Computed properties of MnPbSTe (R3m)

This crystal was modelled from HgZnSTe (R3m; itself made from HgZnS2 by substitution) by replacing Zn by Pb, then replacing Hg by Mn.

The geometry is from PBEsol (VASP, 500 eV cutoff) under symmetry constraints. Values from the machine-learned potential MACE-MPA-0 follow a separate relaxation.

Computing times, on virtual CPUs of a shared server
Method | k-points | One run
PBEsol (VASP) | 10×10×10 | 4.5 min on 8 CPUs
MACE-MPA-0 | n/a | under 1 s on 1 CPU
One run is the wall time to compute the 4-atom cell from scratch, at fixed geometry with those k-points, plus any analysis of its bands, orbitals and charges, which differs between methods.

A machine-learned potential finds that this structure, once disturbed, distorts and gains at least 82 meV per atom. Spin-orbit coupling is left out of the properties listed below, though the crystal holds Pb and Te. The formation energy's elemental references include antiferromagnetic fcc Mn and the S8 molecule. Bulk MnPbSTe was computed with parallel spins. At its relaxed geometry under PBEsol, one antiparallel start ends about 100 meV per magnetic atom lower, so the moment, gap and stability given are not the ground state's.

Property | Method and value
Band gap (eV) | PBEsol gives 0.36
Formation energy (eV/atom) | PBEsol gives −0.143, MACE-MPA-0 gives −0.323
Spin moment per atom (μB) | PBEsol gives 1.25
Volume per atom (Å³) | PBEsol gives 32.21, MACE-MPA-0 gives 33.80

In PBEsol the valence edge is mainly Te p and Mn d; the conduction edge is mainly Mn d and Pb p.

At 0 K, MACE-MPA-0 finds almost no stiffness against one strain.

The crystal is trigonal (R3m). Its primitive cell in POSCAR format:
MnPbSTe
1.0
2.2865 3.9603 0
-2.2865 3.9603 0
0 -2.6402 7.1144
S Pb Te Mn
1 1 1 1
Direct
0.1155 0.1155 0.3464
0.4905 0.4905 0.4716
0.6375 0.6375 0.9124
0.0065 0.0065 0.0196

Mn has 1 S at 2.33 and 3 Te at 2.75 Å.